Relaxed structures: FeAl

In FeAl, a fraction x of the Fe atoms was replaced by Ni. Every composition used one cell of 6 atoms with 3 of these sites, and the atoms and the lattice relaxed.

FeAl (R-3m), spin-polarized, relaxed in PBEsol (VASP):
{"group": "R-3m", "cell": {"a": 4.025, "c": 4.928}, "sites": [["Al", "3a", 0, 0, 0], ["Fe", "3b", 0, 0, 0.5]]}

NiAl (R-3m), relaxed in PBEsol (VASP):
{"group": "R-3m", "cell": {"a": 4.047, "c": 4.961}, "sites": [["Al", "3a", 0, 0, 0], ["Ni", "3b", 0, 0, 0.5]]}
